Computed properties of Ca2ScAgTe4 (P2/m)

The starting structure is a calculated one from the Alexandria database (agm004831655).

Method
We optimised the atoms and lattice with plane-wave HSE06 in VASP, keeping the symmetry. We then ran G0W0@r2SCAN (VASP) on the result. For comparison we relaxed it with r2SCAN (VASP).

Computing times, on virtual CPUs of a shared Intel Xeon server
Method | k-points | One run
HSE06 (VASP) | 2×3×2 | 4.8 min on 4 CPUs
r2SCAN (VASP) | 4×6×4 | 3.7 min on 2 CPUs
TPSS (VASP) | 4×6×4 | 3.1 min on 4 CPUs
MN15-L (VASP) | 4×6×4 | 17 min on 4 CPUs
PBE0 (VASP) | 2×3×2 | 3.5 min on 4 CPUs
G0W0@r2SCAN (VASP) | 2×3×2 | 67 min on 16 CPUs
evGW0@r2SCAN (VASP) | 2×3×2 | 69 min on 16 CPUs
One run is the wall time to compute the 8-atom cell from scratch, at fixed geometry with those k-points, plus any analysis of its bands, orbitals and charges, which differs between methods. Semilocal runs correct the energies, forces and stresses of HSE06 (VASP) for a coarse k-mesh, and a single run's time leaves them out.

The G0W0@r2SCAN gap is rough, as its basis and k-mesh aren't fully converged. Spin-orbit coupling is left out of the properties listed below, though the crystal holds Te. The HSE06 k-mesh is coarse, which can put its gap about 0.1 eV off.

Structure
The crystal is monoclinic (P2/m). Its primitive cell in fractional coordinates:
a, b, c = 7.502, 4.367, 7.631 Å; α, β, γ = 90°, 109.49°, 90°
Ca 0.5 0.5 0
Ca 0.5 0 0.5
Sc 0 0.5 0.5
Ag 0 0 0
Te 0.2317 0 0.7346
Te 0.7683 0 0.2654
Te 0.2293 0.5 0.2527
Te 0.7707 0.5 0.7473

Properties
Property | Method and value
Band gap (eV) | HSE06 gives 0.98, G0W0@r2SCAN gives 1.36, r2SCAN gives 0.43
Formation energy (eV/atom) | HSE06 gives −1.327, r2SCAN gives −1.348
Volume per atom (Å³) | HSE06 gives 29.47, r2SCAN gives 29.57
Bulk modulus (GPa) | HSE06 gives 47, r2SCAN gives 48
Harmonic-mean hole mass (m_e) | r2SCAN gives 0.42
Shear modulus (GPa) | HSE06 gives 23, r2SCAN gives 24

In HSE06 the valence edge is mainly Te p; the conduction edge is mainly Sc d. The self-consistent evGW0@r2SCAN in the program VASP gives a band gap of 1.61 eV. PBEsol in the program VASP disagrees on the band gap, giving 0.00 eV.

Stability
At 0 K, PBEsol in the program VASP finds a vibration that is very soft or unstable.